Tetragonal La2YInN from first principles

This crystal was modelled from La3InN (Pm-3m) by replacing 33.3% of the La by Y in an ordered pattern.

PBEsol: plane-wave DFT (VASP), gave the structure
PET-OMAD-S: machine-learned potential, relaxed for itself
r2SCAN: meta-GGA DFT (VASP), relaxed for itself

Computing times, on virtual CPUs of a shared Intel Xeon server
Method | k-points | One run
PBEsol (VASP) | 8×8×8 | 2.4 min on 1 CPU
r2SCAN (VASP) | 8×8×8 | 5.2 min on 2 CPUs
rMS-RPBEl (VASP) | 8×8×8 | 3.9 min on 2 CPUs
HSE06 (VASP) | 6×6×6 | 7.9 min on 16 CPUs
HSEsol (VASP) | 6×6×6 | 15 min on 16 CPUs
PET-OMAD-S | n/a | under 1 s on 1 CPU
One run is the wall time to compute the 5-atom cell from scratch, at fixed geometry with those k-points, plus any analysis of its bands, orbitals and charges, which differs between methods. HSE06 (VASP) takes its exact exchange from every second k-point along each axis. HSEsol (VASP) takes its exact exchange from every second k-point along each axis.

The thermal expansion is from quasi-harmonic theory to first order, for the perfect crystal. Against 85 measured crystals, PBEsol's mean coefficient was typically 8% off in insulators and 12% in metals, mostly too low, and one time in ten a quarter off or more. The phonons were computed in supercells, with k-meshes of their own and a smearing of 0.3 eV. The heat capacity is that of harmonic phonons and any free electrons at the static lattice, with the work of expansion. Against 97 measured crystals, PBEsol's heat capacity was typically 1.5% off, and one time in ten 5% or more.

Formation energy (eV/atom): PBEsol gives −0.977, PET-OMAD-S gives −0.917, r2SCAN gives −1.087
Volume per atom (Å³): PBEsol gives 24.62, PET-OMAD-S gives 24.94, r2SCAN gives 25.60
Mean linear thermal expansion coefficient at 300 K (10⁻⁶/K): PBEsol gives 8.66
Heat capacity at constant pressure at 300 K (J/(K·mol of atoms)): PBEsol gives 24.1

It has no band gap in PBEsol, and the states at the Fermi level are mainly La d and Y d. It has none in HSE06 or HSEsol either.

At 0 K, PBEsol finds no imaginary vibration at the zone centre, though PET-OMAD-S finds a vibration that is very soft or unstable.

The crystal is tetragonal (P4/mmm). Its primitive cell in POSCAR format:
La2YInN
1.0
4.8064 0 0
0 5.0611 0
0 0 5.0611
N In Y La
1 1 1 2
Direct
0.5 0.5 0.5
0 0 0
0 0.5 0.5
0.5 0 0.5
0.5 0.5 0